Computed properties of BaSrIn2N2 (Imma)

BaSrIn2N2 was built from SrInN (P4/nmm) by replacing 50% of the Sr by Ba in an ordered pattern.

r2SCAN: meta-GGA DFT, gave the structure
HSE06: hybrid DFT, relaxed for itself
PBEsol: plane-wave DFT, relaxed for itself
PET-OMAD-S: machine-learned potential, relaxed for itself

Computing times, on virtual CPUs of a shared AMD EPYC server
Method | k-points | One run
r2SCAN | 6×6×6 | 97 s on 1 CPU
PBEsol | 6×6×6 | 65 s on 1 CPU
r2SCAN+SOC | 6×6×6 | 90 s on 2 CPUs
HSE06 | 6×6×6 | 58 s on 8 CPUs
PET-OMAD-S | n/a | under 1 s on 1 CPU
One run is the wall time to compute the 12-atom cell from scratch, at fixed geometry with those k-points, plus any analysis of its bands, orbitals and charges, which differs between methods.

HSE06 tends to make a metal's bands too wide and its moments too large, so a GGA is often nearer to measurement. The density of states is a broadened average over interpolated bands, and can be 20% or more from the value at the Fermi level itself.

The crystal is orthorhombic, Imma (No. 74), with a = 5.620 Å, b = 5.700 Å, c = 16.818 Å. Its sites are N 4e (0, 1/4, 0.3310), 4e (0, 3/4, 0.1610); Ba 4e (0, 1/4, 0.6783); Sr 4e (0, 1/4, 0.1764); In 4e (0, 1/4, 0.4550), 4e (0, 3/4, 0.0386).

Property | r2SCAN | HSE06 | PBEsol | PET-OMAD-S
Formation energy (eV/atom) | −0.540 | −0.356 | −0.460 | −0.450
Volume per atom (Å³) | 22.45 | 22.41 | 21.69 | 21.88
Bulk modulus (GPa) | n/a | n/a | 58 | 55
Density of states within 0.4 eV of E_F (states/eV per atom) | 0.19 | 0.16 | 0.21 | n/a
Shear modulus (GPa) | n/a | n/a | 32 | 31
Debye temperature from elasticity (K) | n/a | n/a | 269 | 266

It has no band gap in r2SCAN, and the states at the Fermi level are mainly N p and In p. It has none in HSE06 either.

At 0 K, r2SCAN finds no imaginary vibration at the zone centre. Its r2SCAN energy of mixing from SrInN and BaInN in the P4/nmm structure is +19 meV/atom.